Crystal record: LaCuF6 (R-3)

LaCuF6 was derived from YCuF6 (R-3) by replacing Y by Lu, then replacing Lu by La.

We optimised the atoms and lattice with plane-wave PBEsol in VASP, keeping the symmetry. We then ran the hybrid HSE06 (VASP), optB88-vdW+U+SOC (VASP; U = 5.2 eV on Cu d, U = 6 eV on Gd f) and LDA+U (GPAW; U = 5.0 eV on Cu 3d) on the result.

Computing times, on virtual CPUs of a shared Intel Xeon server
Method | k-points | One run
PBEsol (VASP) | 6×6×6 | not given
optB88-vdW+U+SOC (VASP) | 6×6×6 | not given
LDA+U (GPAW) | 6×6×6 | 5 min on 2 CPUs
r2SCAN (VASP) | 6×6×6 | not given
MVS (VASP) | 6×6×6 | not given
sX-LDA (VASP) | 3×3×3 | not given
HSE06 (VASP) | 3×3×3 | not given
PBEsol+DMFT (w2dynamics) | 8×8×8 | not given
One run is the wall time to compute the 8-atom cell from scratch, at fixed geometry with those k-points, plus any analysis of its bands, orbitals and charges, which differs between methods. DMFT's k-points and times are for primitive cells, which can have fewer atoms, and one run covers its bands and all the iterations of its loop.

The spins were started parallel, and another order may lie lower.

The crystal is trigonal, R-3 (No. 148, hexagonal axes), with a = 5.279 Å, c = 14.671 Å. Its sites are F 18f (0.0459, 0.3722, 0.2425); Cu 3b (0, 0, 1/2); La 3a (0, 0, 0). La has 6 F at 2.33 Å; Cu has 6 F at 1.90 Å.

Band gap (eV): PBEsol gives 0.90, HSE06 gives 3.75, optB88-vdW+U+SOC gives 1.73, LDA+U gives 1.72
Formation energy (eV/atom): PBEsol gives −2.694
Spin moment per atom (μB): PBEsol gives 0.25, HSE06 gives 0.25, optB88-vdW+U+SOC gives 0.25, LDA+U gives 0.25
Volume per atom (Å³): PBEsol gives 14.75

In PBEsol the valence edge is mainly F p and Cu d; the conduction edge is mainly Cu d and F p. The machine-learned potential SevenNet-l3i5 disagrees on the volume per atom, giving 17.79 Å³. Local-orbital WC in the program SIESTA disagrees on the spin moment per atom, giving 0.00 μB. Dynamical mean-field theory (PBEsol+DMFT in w2dynamics; U = 9.4 eV and J = 0.98 eV on Cu d; a static U of 12 eV on F p; no 4f states) describes the paramagnet at 600 K. Such results depend on U and J, and a gap is typically 0.6 eV off. The paramagnet is an insulator, whose states are 42% Cu d just below the gap and 83% just above. It has a gap of about 3.1 eV and unscreened d moments of up to 1.8 μB.

At 0 K, the machine-learned potential SevenNet-l3i5 finds no imaginary vibration in a supercell of 64 atoms.